Trigonal Mg2RhIn3 from first principles

Mg2RhIn3 was derived from Mg2RhAl3 (R-3m) by replacing Al by In.

The DFT code relaxed the cell in r2SCAN, with the DFT code's soft PAW datasets, plane waves to 500 eV, Gaussian smearing of 0.1 eV. A copy was also relaxed with the hybrid HSE06 and PBEsol.

Computing times, on virtual CPUs of a shared Intel Xeon server
Method | k-points | One run
r2SCAN | 10×10×10 | 2.2 min on 1 CPU
PBEsol | 10×10×10 | 68 s on 1 CPU
r2SCAN+SOC | 10×10×10 | 2.4 min on 2 CPUs
HSE06 | 8×8×8 | 58 s on 8 CPUs
PBEsol+DMFT (w2dynamics) | 8×8×8 | not given
One run is the wall time to compute the 6-atom cell from scratch, at fixed geometry with those k-points, plus any analysis of its bands, orbitals and charges, which differs between methods. DMFT's k-points and times are for primitive cells, which can have fewer atoms, and one run covers its bands and all the iterations of its loop.

A machine-learned potential finds that this structure, once disturbed, distorts and gains at least 85 meV per atom. HSE06 tends to make a metal's bands too wide and its moments too large, so a GGA is often nearer to measurement. The density of states is a broadened average over interpolated bands, and can be 20% or more from the value at the Fermi level itself.

{"space_group": "R-3m (No. 166, hexagonal axes)", "abc_angstrom": [5.822, 5.822, 12.904], "angles": [90, 90, 120], "sites": [["Mg", "6c", 0, 0, 0.3733], ["In", "9d", 0, 0.5, 0.5], ["Rh", "3a", 0, 0, 0]]}

At 0 K, r2SCAN finds it unstable, with imaginary vibration at the zone centre (down to 52i cm⁻¹).

Formation energy (eV/atom): r2SCAN gives −0.186, HSE06 gives −0.239, PBEsol gives −0.149
Volume per atom (Å³): r2SCAN gives 21.04, HSE06 gives 21.12, PBEsol gives 20.80
Bulk modulus (GPa): PBEsol gives 75
Density of states within 0.4 eV of E_F (states/eV per atom): r2SCAN gives 0.35, HSE06 gives 0.29, PBEsol gives 0.38
Shear modulus (GPa): PBEsol gives 26
Debye temperature from elasticity (K): PBEsol gives 242

It has no band gap in r2SCAN, and the states at the Fermi level are mainly In p and Rh d. It has none in HSE06 either. Dynamical mean-field theory (PBEsol+DMFT in w2dynamics; U = 4.5 eV and J = 0.67 eV on Rh d) describes the paramagnet at 600 K. Such results depend on U and J. The paramagnet is a Fermi liquid. It has a mass enhancement of 1.0 and no large unscreened d moment.